HfIrCuSn (I-4m2)

This crystal was built from HfIrRhSn (I-4m2) by replacing Rh by Cu.

Structure relaxed by r2SCAN in our DFT code. Also run on that structure: the hybrid HSE06 (our DFT code) and the hybrid HSEsol+SOC (our DFT code). Relaxed separately: PBEsol (our DFT code).

Computing times, on virtual CPUs of a shared AMD EPYC server
Method | k-points | One run
r2SCAN (our DFT code) | 11×11×11 | 78 s on 1 CPU
r2SCAN (GPAW) | 11×11×11 | not given
PBEsol (our DFT code) | 11×11×11 | 51 s on 1 CPU
SCAN+rVV10 (VASP) | 11×11×11 | not given
HSE06 (our DFT code) | 6×6×6 | 33 s on 2 CPUs
HSEsol+SOC (our DFT code) | 6×6×6 | 90 s on 6 CPUs
One run is the wall time to compute the 4-atom cell from scratch, at fixed geometry with those k-points, plus any analysis of its bands, orbitals and charges, which differs between methods.

HSEsol is HSE06's screened hybrid on PBEsol in place of PBE.

The crystal is tetragonal (I-4m2). Its primitive cell in POSCAR format:
HfIrCuSn
1.0
-2.2379 2.2379 3.3282
2.2379 -2.2379 3.3282
2.2379 2.2379 -3.3282
Cu Sn Hf Ir
1 1 1 1
Direct
0.25 0.75 0.5
0.5 0.5 0
0 0 0
0.75 0.25 0.5

At 0 K, PBEsol finds it unstable against strain.

Band gap (eV): r2SCAN gives 0.21, HSE06 gives 0.60, PBEsol gives 0.14, HSEsol+SOC gives 0.66
Formation energy (eV/atom): r2SCAN gives −0.492, PBEsol gives −0.469
Volume per atom (Å³): r2SCAN gives 16.67, PBEsol gives 16.44
Highest TO phonon at Γ (cm⁻¹): PBEsol gives 168